Relaxed structures: La2CuZnSi2

One point defect at a time was put into La2CuZnSi2: Si vacancy (next to 3 Zn); Si-on-Cu antisite; La vacancy. The perfect cell has 24 atoms. Its lattice was held, and the atoms relaxed.

La2CuZnSi2 (P-6m2), relaxed in r2SCAN:
{"group": "P-6m2", "cell": {"a": 4.194, "c": 8.695}, "sites": [["Cu", "1e", "2/3", "1/3", 0], ["La", "2g", 0, 0, 0.2404], ["Si", "1c", "1/3", "2/3", 0], ["Si", "1f", "2/3", "1/3", 0.5], ["Zn", "1d", "1/3", "2/3", 0.5]]}

La2CuZnSi2 (P-6m2), relaxed in PBEsol:
{"group": "P-6m2", "cell": {"a": 4.165, "c": 8.493}, "sites": [["Cu", "1c", "1/3", "2/3", 0], ["La", "2g", 0, 0, 0.2408], ["Si", "1d", "1/3", "2/3", 0.5], ["Si", "1e", "2/3", "1/3", 0], ["Zn", "1f", "2/3", "1/3", 0.5]]}

La2CuZnSi2 (P-6m2), relaxed in r2SCAN+SOC:
{"group": "P-6m2", "cell": {"a": 4.195, "c": 8.691}, "sites": [["Cu", "1c", "1/3", "2/3", 0], ["La", "2g", 0, 0, 0.2403], ["Si", "1d", "1/3", "2/3", 0.5], ["Si", "1e", "2/3", "1/3", 0], ["Zn", "1f", "2/3", "1/3", 0.5]]}

A neutral Si vacancy (next to 3 Zn) in La2CuZnSi2 (P-6m2), 24-atom cell, relaxed in r2SCAN:
{"group": "P-6m2", "cell": {"a": 8.388, "c": 8.695}, "sites": [["Cu", "1a", 0, 0, 0], ["Cu", "3j", 0.5004, 0.0007, 0], ["La", "2h", "1/3", "2/3", 0.2351], ["La", "6n", 0.3352, 0.1676, 0.2412], ["Si", "1e", "2/3", "1/3", 0], ["Si", "3j", 0.1651, 0.3301, 0], ["Si", "3k", 0.5012, 0.0025, 0.5], ["Zn", "1f", "2/3", "1/3", 0.5], ["Zn", "3k", 0.169, 0.3381, 0.5]]}

A neutral Si vacancy (next to 3 Zn) in La2CuZnSi2 (P-6m2), 24-atom cell, relaxed in PBEsol:
{"group": "P-6m2", "cell": {"a": 8.33, "c": 8.493}, "sites": [["Cu", "1a", 0, 0, 0], ["Cu", "3j", 0.5001, 0.0003, 0], ["La", "2h", "1/3", "2/3", 0.2362], ["La", "6n", 0.3362, 0.1681, 0.2411], ["Si", "1e", "2/3", "1/3", 0], ["Si", "3j", 0.1652, 0.3305, 0], ["Si", "3k", 0.5008, 0.0017, 0.5], ["Zn", "1f", "2/3", "1/3", 0.5], ["Zn", "3k", 0.1668, 0.3336, 0.5]]}

A neutral Si vacancy (next to 3 Zn) in La2CuZnSi2 (P-6m2), 24-atom cell, relaxed in r2SCAN+SOC:
{"group": "P-6m2", "cell": {"a": 8.389, "c": 8.691}, "sites": [["Cu", "1a", 0, 0, 0], ["Cu", "3j", 0.5004, 0.0007, 0], ["La", "2h", "1/3", "2/3", 0.2352], ["La", "6n", 0.3352, 0.1676, 0.2412], ["Si", "1e", "2/3", "1/3", 0], ["Si", "3j", 0.1651, 0.3302, 0], ["Si", "3k", 0.5012, 0.0024, 0.5], ["Zn", "1f", "2/3", "1/3", 0.5], ["Zn", "3k", 0.169, 0.3381, 0.5]]}

A neutral Si-on-Cu antisite in La2CuZnSi2 (P-6m2), 24-atom cell, relaxed in r2SCAN:
{"group": "P-6m2", "cell": {"a": 8.388, "c": 8.695}, "sites": [["Cu", "3j", 0.1683, 0.3365, 0], ["La", "2g", 0, 0, 0.2472], ["La", "6n", 0.5014, 0.0029, 0.2433], ["Si", "1c", "1/3", "2/3", 0], ["Si", "1e", "2/3", "1/3", 0], ["Si", "1f", "2/3", "1/3", 0.5], ["Si", "3j", 0.3266, 0.1633, 0], ["Si", "3k", 0.1668, 0.3336, 0.5], ["Zn", "1d", "1/3", "2/3", 0.5], ["Zn", "3k", 0.3337, 0.1668, 0.5]]}

A neutral Si-on-Cu antisite in La2CuZnSi2 (P-6m2), 24-atom cell, relaxed in PBEsol:
{"group": "P-6m2", "cell": {"a": 8.33, "c": 8.493}, "sites": [["Cu", "3j", 0.1683, 0.3366, 0], ["La", "2g", 0, 0, 0.2463], ["La", "6n", 0.5013, 0.0025, 0.2438], ["Si", "1c", "1/3", "2/3", 0], ["Si", "1e", "2/3", "1/3", 0], ["Si", "1f", "2/3", "1/3", 0.5], ["Si", "3j", 0.3273, 0.1636, 0], ["Si", "3k", 0.1667, 0.3335, 0.5], ["Zn", "1d", "1/3", "2/3", 0.5], ["Zn", "3k", 0.3333, 0.1667, 0.5]]}

A neutral Si-on-Cu antisite in La2CuZnSi2 (P-6m2), 24-atom cell, relaxed in r2SCAN+SOC:
{"group": "P-6m2", "cell": {"a": 8.389, "c": 8.691}, "sites": [["Cu", "3j", 0.5016, 0.0032, 0], ["La", "2h", "1/3", "2/3", 0.2472], ["La", "6n", 0.3306, 0.1653, 0.2433], ["Si", "1a", 0, 0, 0], ["Si", "1b", 0, 0, 0.5], ["Si", "1e", "2/3", "1/3", 0], ["Si", "3j", 0.17, 0.3401, 0], ["Si", "3k", 0.5002, 0.0003, 0.5], ["Zn", "1f", "2/3", "1/3", 0.5], ["Zn", "3k", 0.1665, 0.333, 0.5]]}

A neutral La vacancy in La2CuZnSi2 (P-6m2), 24-atom cell, relaxed in r2SCAN:
{"group": "P3m1", "cell": {"a": 8.388, "c": 8.695}, "sites": [["Cu", "1c", "2/3", "1/3", 0.9959], ["Cu", "3d", 0.1638, 0.3277, 0.0037], ["La", "1a", 0, 0, 0.7643], ["La", "3d", 0.0004, 0.5002, 0.239], ["La", "3d", 0.0047, 0.5023, 0.7624], ["Si", "1b", "1/3", "2/3", 0.0134], ["Si", "1c", "2/3", "1/3", 0.4891], ["Si", "3d", 0.1685, 0.3369, 0.5057], ["Si", "3d", 0.3369, 0.1684, 0.9881], ["Zn", "1b", "1/3", "2/3", 0.5073], ["Zn", "3d", 0.3262, 0.1631, 0.4975]]}

A neutral La vacancy in La2CuZnSi2 (P-6m2), 24-atom cell, relaxed in PBEsol:
{"group": "P3m1", "cell": {"a": 8.33, "c": 8.493}, "sites": [["Cu", "1c", "2/3", "1/3", 0.9971], ["Cu", "3d", 0.1643, 0.3285, 0.0029], ["La", "1a", 0, 0, 0.7623], ["La", "3d", 0.0005, 0.5002, 0.2395], ["La", "3d", 0.0038, 0.5019, 0.7609], ["Si", "1b", "1/3", "2/3", 0.0117], ["Si", "1c", "2/3", "1/3", 0.4912], ["Si", "3d", 0.1685, 0.3371, 0.5059], ["Si", "3d", 0.3354, 0.1677, 0.991], ["Zn", "1b", "1/3", "2/3", 0.5064], ["Zn", "3d", 0.3267, 0.1634, 0.4967]]}

A neutral La vacancy in La2CuZnSi2 (P-6m2), 24-atom cell, relaxed in r2SCAN+SOC:
{"group": "P3m1", "cell": {"a": 8.389, "c": 8.691}, "sites": [["Cu", "1c", "2/3", "1/3", 0.9962], ["Cu", "3d", 0.1639, 0.3278, 0.0035], ["La", "1a", 0, 0, 0.7643], ["La", "3d", 0.0005, 0.5003, 0.2391], ["La", "3d", 0.0044, 0.5022, 0.7622], ["Si", "1b", "1/3", "2/3", 0.013], ["Si", "1c", "2/3", "1/3", 0.4891], ["Si", "3d", 0.1685, 0.337, 0.5059], ["Si", "3d", 0.3368, 0.1684, 0.9884], ["Zn", "1b", "1/3", "2/3", 0.5071], ["Zn", "3d", 0.3262, 0.1631, 0.4974]]}
